Relaxed structures: Ti4Ir2Co

Films of Ti4Ir2Co were cut with (0001) or (10-11) faces. Each has the bulk's composition, and bare surfaces. Indices refer to the conventional cell of the ordered crystal (R-3m). The in-plane lattice was held at the bulk's, and all atoms relaxed.

Ti4Ir2Co (R-3m), spin-polarized, relaxed in r2SCAN+rVV10:
{"group": "R-3m", "cell": {"a": 4.292, "c": 20.767}, "sites": [["Co", "3a", 0, 0, 0], ["Ir", "6c", 0, 0, 0.2522], ["Ti", "6c", 0, 0, 0.1275], ["Ti", "6c", 0, 0, 0.3785]]}

The (0001) surface of Ti4Ir2Co (R-3m), 13.8 Å film, spin-polarized, relaxed in r2SCAN:
14
Lattice="4.3037 0 0 -2.1518 3.7271 0 0 0 25.1724" pbc="T T F"
Ti 2.152 1.242 6.571
Ir 0 0 7.464
Ti 0 2.485 8.144
Co 2.152 1.242 9.074
Ti 0 0 10.038
Ir 0 2.485 10.807
Ti 2.152 1.242 11.761
Ti 0 2.485 13.411
Ir 2.152 1.242 14.365
Ti 0 0 15.134
Co 0 2.485 16.098
Ti 2.152 1.242 17.028
Ir 0 0 17.709
Ti 0 2.485 18.601

The (0001) surface of Ti4Ir2Co (R-3m), 13.8 Å film, spin-polarized, relaxed in PBEsol:
14
Lattice="4.2553 0 0 -2.1277 3.6852 0 0 0 25.1724" pbc="T T F"
Ti 2.128 1.228 6.631
Ir 0 0 7.503
Ti 0 2.457 8.192
Co 2.128 1.228 9.081
Ti 0 0 10.064
Ir 0 2.457 10.809
Ti 2.128 1.228 11.775
Ti 0 2.457 13.397
Ir 2.128 1.228 14.364
Ti 0 0 15.108
Co 0 2.457 16.091
Ti 2.128 1.228 16.981
Ir 0 0 17.669
Ti 0 2.457 18.542

The (0001) surface of Ti4Ir2Co (R-3m), 13.8 Å film, spin-polarized, relaxed in r2SCAN+rVV10:
14
Lattice="4.292 0 0 -2.146 3.717 0 0 0 25.1724" pbc="T T F"
Ti 2.146 1.239 6.577
Ir 0 0 7.476
Ti 0 2.478 8.156
Co 2.146 1.239 9.084
Ti 0 0 10.047
Ir 0 2.478 10.81
Ti 2.146 1.239 11.764
Ti 0 2.478 13.408
Ir 2.146 1.239 14.362
Ti 0 0 15.125
Co 0 2.478 16.088
Ti 2.146 1.239 17.017
Ir 0 0 17.697
Ti 0 2.478 18.595

The (10-11) surface of Ti4Ir2Co (R-3m), 10.9 Å film, spin-polarized, relaxed in r2SCAN (doubtful):
21
Lattice="4.3037 0 0 -2.1518 7.0541 0 0 0 23.0045" pbc="T T F"
Ti 0 1.196 6.527
Ir 2.152 5.714 7.17
Ti 2.152 3.142 7.283
Co 2.152 0.68 7.872
Ti 0 5.038 8.249
Ir 0 2.479 8.727
Ti 2.152 6.936 9.226
Ti 2.152 2 10.1
Ir 0 6.469 10.598
Ti 0 3.925 11.008
Co 0 1.304 11.502
Ti 2.152 5.737 11.996
Ir 2.152 3.193 12.407
Ti 2.152 0.608 12.904
Ti 0 2.726 13.778
Ir 0 0.129 14.278
Ti 2.152 4.624 14.755
Co 2.152 1.928 15.133
Ti 0 6.52 15.722
Ir 0 3.948 15.834
Ti 0 1.412 16.478

The (10-11) surface of Ti4Ir2Co (R-3m), 10.9 Å film, spin-polarized, relaxed in PBEsol:
21
Lattice="4.2553 0 0 -2.1277 6.9998 0 0 0 23.0045" pbc="T T F"
Ti 0 1.074 6.621
Ir 2.128 5.637 7.178
Ti 2.128 3.158 7.437
Co 2.128 0.771 7.913
Ti 0 5.037 8.275
Ir 0 2.469 8.743
Ti 2.128 6.88 9.246
Ti 2.128 1.989 10.132
Ir 0 6.435 10.598
Ti 0 3.903 11.023
Co 0 1.294 11.502
Ti 2.128 5.685 11.982
Ir 2.128 3.153 12.407
Ti 2.128 0.599 12.873
Ti 0 2.708 13.758
Ir 0 0.119 14.262
Ti 2.128 4.551 14.73
Co 2.128 1.817 15.091
Ti 0 6.43 15.568
Ir 0 3.951 15.827
Ti 0 1.514 16.384

The (10-11) surface of Ti4Ir2Co (R-3m), 10.9 Å film, spin-polarized, relaxed in r2SCAN+rVV10 (doubtful):
21
Lattice="4.292 0 0 -2.146 7.0324 0 0 0 23.0045" pbc="T T F"
Ti 0 1.211 6.547
Ir 2.146 5.707 7.167
Ti 2.146 3.136 7.267
Co 2.146 0.683 7.943
Ti 0 5.031 8.233
Ir 0 2.473 8.739
Ti 2.146 6.916 9.23
Ti 2.146 1.988 10.094
Ir 0 6.445 10.616
Ti 0 3.911 11.002
Co 0 1.3 11.502
Ti 2.146 5.722 12.003
Ir 2.146 3.188 12.388
Ti 2.146 0.612 12.91
Ti 0 2.716 13.775
Ir 0 0.127 14.265
Ti 2.146 4.602 14.772
Co 2.146 1.917 15.061
Ti 0 6.496 15.737
Ir 0 3.926 15.838
Ti 0 1.389 16.458
